Relaxed structures: GaAlSb2

The Al and Ga atoms of GaAlSb2 were arranged in different patterns on the sites that they share. All patterns used one cell of 12 atoms with 6 of these sites, and the atoms and the lattice relaxed.

GaAlSb2 (P-4m2), P-4m2 order with 22% unlike pairs, relaxed in HSE06 (VASP):
{"group": "P-4m2", "cell": {"a": 4.351, "c": 18.462}, "sites": [["Al", "1a", 0, 0, 0], ["Al", "2f", 0.5, 0.5, 0.1675], ["Ga", "1c", 0.5, 0.5, 0.5], ["Ga", "2e", 0, 0, 0.3342], ["Sb", "2g", 0, 0.5, 0.2511], ["Sb", "2g", 0, 0.5, 0.5829], ["Sb", "2g", 0, 0.5, 0.9162]]}

GaAlSb2 (P-4m2), P-4m2 order with 22% unlike pairs, relaxed in PBEsol (VASP):
{"group": "P-4m2", "cell": {"a": 4.348, "c": 18.372}, "sites": [["Al", "1a", 0, 0, 0], ["Al", "2f", 0.5, 0.5, 0.1682], ["Ga", "1c", 0.5, 0.5, 0.5], ["Ga", "2e", 0, 0, 0.335], ["Sb", "2g", 0, 0.5, 0.2522], ["Sb", "2g", 0, 0.5, 0.5825], ["Sb", "2g", 0, 0.5, 0.9159]]}

GaAlSb2 (P-4m2), P-4m2 order with 22% unlike pairs, relaxed in r2SCAN (VASP):
{"group": "P-4m2", "cell": {"a": 4.359, "c": 18.442}, "sites": [["Al", "1a", 0, 0, 0], ["Al", "2f", 0.5, 0.5, 0.168], ["Ga", "1c", 0.5, 0.5, 0.5], ["Ga", "2e", 0, 0, 0.3347], ["Sb", "2g", 0, 0.5, 0.2517], ["Sb", "2g", 0, 0.5, 0.5826], ["Sb", "2g", 0, 0.5, 0.916]]}

GaAlSb2 (P-4m2), P-4m2 order with 67% unlike pairs, relaxed in HSE06 (VASP):
{"group": "P-4m2", "cell": {"a": 4.352, "c": 6.153}, "sites": [["Al", "1a", 0, 0, 0], ["Ga", "1c", 0.5, 0.5, 0.5], ["Sb", "2g", 0, 0.5, 0.2508]]}

GaAlSb2 (P-4m2), P-4m2 order with 67% unlike pairs, relaxed in PBEsol (VASP):
{"group": "P-4m2", "cell": {"a": 4.349, "c": 6.125}, "sites": [["Al", "1a", 0, 0, 0], ["Ga", "1c", 0.5, 0.5, 0.5], ["Sb", "2g", 0, 0.5, 0.2517]]}

GaAlSb2 (P-4m2), P-4m2 order with 67% unlike pairs, relaxed in r2SCAN (VASP):
{"group": "P-4m2", "cell": {"a": 4.36, "c": 6.149}, "sites": [["Al", "1a", 0, 0, 0], ["Ga", "1c", 0.5, 0.5, 0.5], ["Sb", "2g", 0, 0.5, 0.2512]]}

GaAlSb2 (Pmm2), relaxed in HSE06 (VASP):
{"group": "Pmm2", "cell": {"a": 4.353, "b": 4.353, "c": 18.466}, "sites": [["Al", "1a", 0, 0, 0.9994], ["Al", "1d", 0.5, 0.5, 0.167], ["Al", "1d", 0.5, 0.5, 0.5003], ["Ga", "1a", 0, 0, 0.3336], ["Ga", "1a", 0, 0, 0.667], ["Ga", "1d", 0.5, 0.5, 0.8327], ["Sb", "1b", 0, 0.5, 0.2505], ["Sb", "1b", 0, 0.5, 0.5839], ["Sb", "1b", 0, 0.5, 0.9158], ["Sb", "1c", 0.5, 0, 0.0832], ["Sb", "1c", 0.5, 0, 0.4167], ["Sb", "1c", 0.5, 0, 0.7499]]}

GaAlSb2 (Pmm2), relaxed in PBEsol (VASP):
{"group": "Pmm2", "cell": {"a": 4.349, "b": 4.349, "c": 18.373}, "sites": [["Al", "1a", 0, 0, 0.0011], ["Al", "1d", 0.5, 0.5, 0.4995], ["Al", "1d", 0.5, 0.5, 0.8328], ["Ga", "1a", 0, 0, 0.3327], ["Ga", "1a", 0, 0, 0.6661], ["Ga", "1d", 0.5, 0.5, 0.1678], ["Sb", "1b", 0, 0.5, 0.2503], ["Sb", "1b", 0, 0.5, 0.5834], ["Sb", "1b", 0, 0.5, 0.9169], ["Sb", "1c", 0.5, 0, 0.085], ["Sb", "1c", 0.5, 0, 0.4155], ["Sb", "1c", 0.5, 0, 0.7489]]}
